Relaxed structures: SiC

A uniaxial stress strained SiC along [0001]. Positive strain is tensile. The atoms and the rest of the lattice relaxed, so that the only stress is the imposed one.

SiC (P3m1), +1% uniaxial strain along [0001], relaxed in PBEsol (VASP):
{"group": "P3m1", "cell": {"a": 3.077, "c": 12.727}, "sites": [["C", "1a", 0, 0, 0.0497], ["C", "1a", 0, 0, 0.4506], ["C", "1b", "1/3", "2/3", 0.2501], ["C", "1b", "1/3", "2/3", 0.8501], ["C", "1c", "2/3", "1/3", 0.6503], ["Si", "1a", 0, 0, 0.1997], ["Si", "1a", 0, 0, 0.6001], ["Si", "1b", "1/3", "2/3", 0.4], ["Si", "1b", "1/3", "2/3", 0.9996], ["Si", "1c", "2/3", "1/3", 0.7999]]}

SiC (P3m1), +2% uniaxial strain along [0001], relaxed in PBEsol (VASP):
{"group": "P3m1", "cell": {"a": 3.075, "c": 12.853}, "sites": [["C", "1a", 0, 0, 0.0499], ["C", "1a", 0, 0, 0.4507], ["C", "1b", "1/3", "2/3", 0.2503], ["C", "1b", "1/3", "2/3", 0.8503], ["C", "1c", "2/3", "1/3", 0.6504], ["Si", "1a", 0, 0, 0.1995], ["Si", "1a", 0, 0, 0.5999], ["Si", "1b", "1/3", "2/3", 0.3999], ["Si", "1b", "1/3", "2/3", 0.9994], ["Si", "1c", "2/3", "1/3", 0.7997]]}

SiC (P3m1), +3% uniaxial strain along [0001], relaxed in PBEsol (VASP):
{"group": "P3m1", "cell": {"a": 3.073, "c": 12.979}, "sites": [["C", "1a", 0, 0, 0.0501], ["C", "1a", 0, 0, 0.4508], ["C", "1b", "1/3", "2/3", 0.2504], ["C", "1b", "1/3", "2/3", 0.8504], ["C", "1c", "2/3", "1/3", 0.6506], ["Si", "1a", 0, 0, 0.1994], ["Si", "1a", 0, 0, 0.5998], ["Si", "1b", "1/3", "2/3", 0.3997], ["Si", "1b", "1/3", "2/3", 0.9993], ["Si", "1c", "2/3", "1/3", 0.7995]]}

SiC (P3m1), +3% uniaxial strain along [0001], other dimensions held, relaxed in PBEsol (VASP):
{"group": "P3m1", "cell": {"a": 3.08, "c": 12.979}, "sites": [["C", "1a", 0, 0, 0.05], ["C", "1a", 0, 0, 0.4508], ["C", "1b", "1/3", "2/3", 0.2504], ["C", "1b", "1/3", "2/3", 0.8504], ["C", "1c", "2/3", "1/3", 0.6505], ["Si", "1a", 0, 0, 0.1994], ["Si", "1a", 0, 0, 0.5998], ["Si", "1b", "1/3", "2/3", 0.3998], ["Si", "1b", "1/3", "2/3", 0.9993], ["Si", "1c", "2/3", "1/3", 0.7996]]}
